Relaxed structures: Ba3Nb2TiO9

One point defect at a time was put into Ba3Nb2TiO9: O vacancy (next to 2 Nb); Ti-on-Nb antisite; F interstitial. The perfect cell has 30 atoms. Its lattice was held, and the atoms relaxed.

A neutral O vacancy (next to 2 Nb) in Ba3Nb2TiO9 (P-3m1), 30-atom cell, relaxed in r2SCAN:
{"group": "C2/m", "cell": {"a": 9.96, "b": 5.75, "c": 14.093, "beta": 90.0}, "sites": [["Ba", "2a", 0, 0, 0], ["Ba", "2c", 0, 0, 0.5], ["Ba", "4i", 0.1661, 0.5, 0.832], ["Ba", "4i", 0.1673, 0.5, 0.3329], ["Nb", "4i", 0.1662, 0.5, 0.5858], ["Nb", "4i", 0.1697, 0.5, 0.0879], ["O", "2d", 0, 0.5, 0.5], ["O", "4e", 0.25, 0.25, 0], ["O", "4f", 0.25, 0.25, 0.5], ["O", "4i", 0.1635, 0, 0.8323], ["O", "4i", 0.1667, 0, 0.3325], ["O", "8j", 0.0819, 0.2488, 0.6672], ["O", "8j", 0.0831, 0.252, 0.1655], ["Ti", "4i", 0.0009, 0, 0.2513]]}

A neutral O vacancy (next to 2 Nb) in Ba3Nb2TiO9 (P-3m1), 30-atom cell, relaxed in PBEsol:
{"group": "C2/m", "cell": {"a": 9.894, "b": 5.712, "c": 14.001, "beta": 90.0}, "sites": [["Ba", "2a", 0, 0, 0], ["Ba", "2c", 0, 0, 0.5], ["Ba", "4i", 0.1668, 0.5, 0.6671], ["Ba", "4i", 0.167, 0.5, 0.1687], ["Nb", "4i", 0.1664, 0.5, 0.4143], ["Nb", "4i", 0.1699, 0.5, 0.9122], ["O", "2d", 0, 0.5, 0.5], ["O", "4e", 0.25, 0.25, 0], ["O", "4f", 0.25, 0.25, 0.5], ["O", "4i", 0.1647, 0, 0.1677], ["O", "4i", 0.166, 0, 0.6678], ["O", "8j", 0.0818, 0.2512, 0.8346], ["O", "8j", 0.0822, 0.2484, 0.3326], ["Ti", "4i", 0.0007, 0, 0.7489]]}

A neutral Ti-on-Nb antisite in Ba3Nb2TiO9 (P-3m1), 30-atom cell, relaxed in r2SCAN:
30
Lattice="5.7503 0 0 -2.8752 4.9799 0 0 0 14.0929" pbc="T T T"
Ba 0 0 0.02
O 2.875 0.001 0.001
O 1.439 2.489 0.001
O 4.312 2.489 0.001
Nb 2.875 1.66 1.222
O 1.435 0.828 2.358
O 4.315 0.828 2.358
Ba 0 3.32 2.424
O 2.875 3.323 2.358
Ti 0 0 3.58
O 0 1.663 4.702
Ba 2.875 1.66 4.717
O -1.435 4.148 4.702
O 1.435 4.148 4.702
Ti 0 3.32 5.819
Ba 0 0 7.009
O 2.875 0.001 7.045
O 1.438 2.49 7.045
O 4.312 2.49 7.045
Nb 2.875 1.66 8.209
O 1.438 0.83 9.393
O 4.312 0.83 9.393
Ba 0 3.32 9.355
O 2.875 3.319 9.393
Ti 0 0 10.563
O 0 1.654 11.736
Ba 2.875 1.66 11.705
O -1.443 4.153 11.736
O 1.443 4.153 11.736
Nb 0 3.32 12.88

A neutral Ti-on-Nb antisite in Ba3Nb2TiO9 (P-3m1), 30-atom cell, relaxed in PBEsol:
30
Lattice="5.7123 0 0 -2.8561 4.947 0 0 0 14.0008" pbc="T T T"
Ba 0 0 0.02
O 2.856 0.001 0.002
O 1.429 2.473 0.002
O 4.283 2.473 0.002
Nb 2.856 1.649 1.212
O 1.421 0.821 2.347
O 4.291 0.821 2.347
O 2.856 3.306 2.347
Ba 0 3.298 2.413
Ti 0 0 3.553
Ba 2.856 1.649 4.686
O 0 1.652 4.672
O -1.426 4.121 4.672
O 1.426 4.121 4.672
Ti 0 3.298 5.784
Ba 0 0 6.96
O -1.425 2.475 6.995
O 1.425 2.475 6.995
O 0 4.943 6.995
Nb 2.856 1.649 8.156
O 1.426 0.824 9.332
O 4.286 0.824 9.332
Ba 0 3.298 9.294
O 2.856 3.3 9.332
Ti 0 0 10.495
Ba 2.856 1.649 11.627
O 0 1.64 11.656
O -1.436 4.127 11.656
O 1.436 4.127 11.656
Nb 0 3.298 12.798

A neutral F interstitial in Ba3Nb2TiO9 (P-3m1), 30-atom cell, relaxed in r2SCAN:
31
Lattice="5.7503 0 0 -2.8752 4.9799 0 0 0 14.0929" pbc="T T T"
O -1.41 2.468 0.045
O 1.464 2.552 0.041
F 1.031 4.958 1.215
Nb 2.878 1.74 1.279
O 1.47 0.837 2.38
O 2.842 3.337 2.354
Ba -0.035 3.306 2.553
O 4.405 1.222 2.902
Ti -0.025 0.123 3.634
Ba 2.873 1.713 4.81
O -1.4 4.139 4.769
O 1.495 4.193 4.797
O 0.172 1.644 4.886
Nb 0.037 3.353 5.93
Ba 0.028 0.022 7.103
O 2.89 0.028 7.102
O -1.409 2.513 7.108
O 1.461 2.541 7.139
Nb 2.897 1.677 8.293
O 1.45 0.834 9.42
O 4.344 0.844 9.422
Ba 0.02 3.321 9.443
O 2.871 3.357 9.386
Ti -2.853 4.954 10.546
O -1.466 4 11.605
Ba 2.899 1.679 11.691
O 1.449 4.122 11.704
O 0.04 1.627 11.751
Nb 0.008 3.345 12.881
O 2.556 0.081 13.625
Ba 0.091 0.013 13.938

A neutral F interstitial in Ba3Nb2TiO9 (P-3m1), 30-atom cell, relaxed in PBEsol:
31
Lattice="5.7123 0 0 -2.8561 4.947 0 0 0 14.0008" pbc="T T T"
O 1.458 2.548 0.031
O -1.376 2.467 0.062
F 1.07 4.852 1.214
Nb 2.893 1.666 1.268
O 1.448 0.807 2.352
O 2.818 3.311 2.358
Ba -0.036 3.247 2.544
O 4.326 1.219 2.857
Ti -0.027 0.064 3.573
O -1.418 4.112 4.724
O 0.143 1.622 4.834
Ba 2.836 1.686 4.768
O 1.469 4.152 4.753
Nb 0.024 3.32 5.882
Ba 0.017 0.022 7.044
O 2.861 0.024 7.054
O -1.411 2.494 7.055
O 1.439 2.522 7.09
Nb 2.871 1.672 8.239
O 2.856 3.346 9.329
O 1.439 0.837 9.365
O 4.319 0.846 9.362
Ba 0.018 3.312 9.39
Ti -2.833 4.941 10.483
Ba 2.891 1.691 11.622
O -1.443 4.006 11.555
O 1.448 4.124 11.636
O 0.046 1.649 11.677
Nb 0.031 3.337 12.82
O 2.558 0.16 13.572
Ba 0.117 0.017 13.84
